Tetragonal Ta2V2NbCr7Mo4 from first principles

This crystal was modelled from TaVW4Mo2 (P-4m2) by replacing 87.5% of the W by Cr in an ordered pattern, then replacing W by Nb.

How was it computed?
The geometry is from r2SCAN (VASP, 500 eV cutoff) under symmetry constraints. Single-point runs followed with HLE17 (VASP). Values from PBEsol (VASP) and the machine-learned potential SevenNet-l3i5 follow a separate relaxation.

Computing times, on virtual CPUs of a shared Intel Xeon server
Method | k-points | One run
r2SCAN (VASP) | 6×6×6 | 2.5 min on 16 CPUs
PBEsol (VASP) | 6×6×6 | 2.3 min on 8 CPUs
HLE17 (VASP) | 6×6×6 | 9.4 min on 6 CPUs
SevenNet-l3i5 | n/a | under 1 s on 1 CPU
One run is the wall time to compute the 16-atom cell from scratch, at fixed geometry with those k-points, plus any analysis of its bands, orbitals and charges, which differs between methods.

The properties listed below are for a state with no moment on Cr. HLE17 is the meta-GGA TPSS with its exchange raised by a quarter and its correlation halved, for band gaps. The density of states is a broadened average over interpolated bands, and can be 20% or more from the value at the Fermi level itself.

Where are the atoms?
The crystal is tetragonal, I-42m (No. 121), with a = 6.059 Å, c = 12.134 Å. Its sites are V 4c (0, 1/2, 0); Mo 8i (0.254, 0.254, 0.1232); Ta 4e (0, 0, 0.2508); Cr 4d (0, 1/2, 1/4), 2b (0, 0, 1/2), 8i (0.247, 0.247, 0.3757); Nb 2a (0, 0, 0).

What does the calculation predict?
Property | r2SCAN | PBEsol | SevenNet-l3i5 | HLE17
Formation energy (eV/atom) | 0.173 | 0.039 | −0.015 | n/a
Volume per atom (Å³) | 13.92 | 13.67 | 14.30 | n/a
Bulk modulus (GPa) | n/a | n/a | 236 | n/a
Density of states within 0.4 eV of E_F (states/eV per atom) | 0.66 | 0.68 | n/a | 0.83

It has no band gap in r2SCAN.

What is known of its stability?
At 0 K, SevenNet-l3i5 finds no imaginary vibration in a supercell of 64 atoms. In r2SCAN it is unstable against its elements.